Relaxed structures: Pt2Pd2GeSi

In Pt2Pd2GeSi, every Si atom was replaced by V, Ni or Sn. Each began in the structure of Pt2Pd2GeSi, and the atoms and the lattice relaxed within its symmetry.

Pt2Pd2GeSi (Pmmm), relaxed in SCAN (VASP):
{"group": "Pmmm", "cell": {"a": 3.918, "b": 3.93, "c": 6.07}, "sites": [["Ge", "1h", 0.5, 0.5, 0.5], ["Pd", "2r", 0, 0.5, 0.2388], ["Pt", "2s", 0.5, 0, 0.2389], ["Si", "1a", 0, 0, 0]]}

Pt2Pd2GeSn (Pmmm), relaxed in SCAN (VASP):
{"group": "Pmmm", "cell": {"a": 3.932, "b": 3.967, "c": 6.715}, "sites": [["Ge", "1h", 0.5, 0.5, 0.5], ["Pd", "2r", 0, 0.5, 0.2714], ["Pt", "2s", 0.5, 0, 0.2743], ["Sn", "1a", 0, 0, 0]]}

Pt2Pd2GeNi (Pmmm), held on the lattice of Pt2Pd2GeSi, spin-polarized, relaxed in PBEsol (VASP):
{"group": "Pmmm", "cell": {"a": 3.911, "b": 3.961, "c": 6.101}, "sites": [["Ge", "1h", 0.5, 0.5, 0.5], ["Ni", "1a", 0, 0, 0], ["Pd", "2r", 0, 0.5, 0.2505], ["Pt", "2s", 0.5, 0, 0.2518]]}
